Computed properties of PbCdI4 (R-3m)

The starting structure is that of PbI2 (R-3m), with 1/2 of the Pb replaced by Cd in one ordered arrangement.

How was it computed?
The geometry is from PBE+D3(BJ) (our DFT code, 420 eV cutoff) under symmetry constraints. Single-point runs followed with the hybrid HSE06 (VASP). Values from r2SCAN+rVV10 (our DFT code) follow a separate relaxation.

Computing times, on virtual CPUs of a shared Intel Xeon (Granite Rapids) server
Method | k-points | One run
PBE+D3(BJ) (our DFT code) | 6×6×6 | 65 s on 1 CPU
r2SCAN+rVV10 (our DFT code) | 6×6×6 | 89 s on 1 CPU
HSE06 (VASP) | 3×3×3 | not given
One run is the wall time to compute the 6-atom cell from scratch, at fixed geometry with those k-points, plus any analysis of its bands, orbitals and charges, which differs between methods.

The HSE06 k-mesh misses a band edge, which was reached by a step of 0.47 eV along the PBE+D3(BJ) bands. Spin-orbit coupling is left out of the properties listed below, though the crystal holds I and Pb. The formation energy's elemental references include the I2 molecule.

Where are the atoms?
The crystal is trigonal, R-3m (No. 166, hexagonal axes), with a = 4.367 Å, c = 41.888 Å. Its sites are Cd 3b (0, 0, 1/2); I 6c (0, 0, 0.1267), 6c (0, 0, 0.2857); Pb 3a (0, 0, 0).

What does the calculation predict?
Property | Method and value
Band gap (eV) | PBE+D3(BJ) gives 1.90, HSE06 gives 2.74, r2SCAN+rVV10 gives 2.29
Formation energy (eV/atom) | PBE+D3(BJ) gives −0.894, r2SCAN+rVV10 gives −0.982
Volume per atom (Å³) | PBE+D3(BJ) gives 38.43, r2SCAN+rVV10 gives 38.86
Bulk modulus (GPa) | PBE+D3(BJ) gives 15, r2SCAN+rVV10 gives 16

In PBE+D3(BJ) the gap is indirect; the valence edge is mainly I p; the conduction edge is mainly Cd s and I p.

What is known of its stability?
At 0 K, PBE+D3(BJ) finds no imaginary vibration at the zone centre.